Crystal record: Cd4La3GdPd8 (R-3m)

Cd4La3GdPd8 was built from MgLaPd2 (R-3m) by replacing Mg by Cd, then replacing 25% of the La by Gd in an ordered pattern.

Method
Structure relaxed by PBEsol in the program VASP. Also run on that structure: r2SCAN (VASP). Relaxed separately: the machine-learned potential MACE-MPA-0.

Computing times, on virtual CPUs of a shared AMD EPYC server
Method | k-points | One run
PBEsol (VASP) | 5×5×5 | 25 min on 16 CPUs
r2SCAN (VASP) | 5×5×5 | 26 min on 12 CPUs
MACE-MPA-0 | n/a | under 1 s on 1 CPU
One run is the wall time to compute the 16-atom cell from scratch, at fixed geometry with those k-points, plus any analysis of its bands, orbitals and charges, which differs between methods.

PBEsol: Without U the 4f levels lie too near the Fermi level. r2SCAN: Without U the 4f levels lie too near the Fermi level. The density of states is a broadened average over interpolated bands, and can be 20% or more from the value at the Fermi level itself. The spins were started parallel, and another order may lie lower.

Properties
Property | PBEsol | MACE-MPA-0 | r2SCAN
Formation energy (eV/atom) | −0.639 | −0.684 | n/a
Spin moment per atom (μB) | 0.45 | n/a | 0.45
Volume per atom (Å³) | 20.90 | 22.27 | n/a
Bulk modulus (GPa) | n/a | 65 | n/a
Density of states within 0.4 eV of E_F (states/eV per atom) | 0.53 | n/a | 0.45

It has no band gap in PBEsol.

Stability
At 0 K, MACE-MPA-0 finds a vibration that is very soft or unstable.

Structure
Trigonal, R-3m (No. 166, hexagonal axes), with a = 9.228 Å, c = 13.599 Å
Cd 3b (0, 0, 1/2), 9d (0, 1/2, 1/2)
Pd 6c (0, 0, 0.2097), 18h (0.1659, 0.3319, 0.1152)
Gd 3a (0, 0, 0)
La 9e (0, 1/2, 0)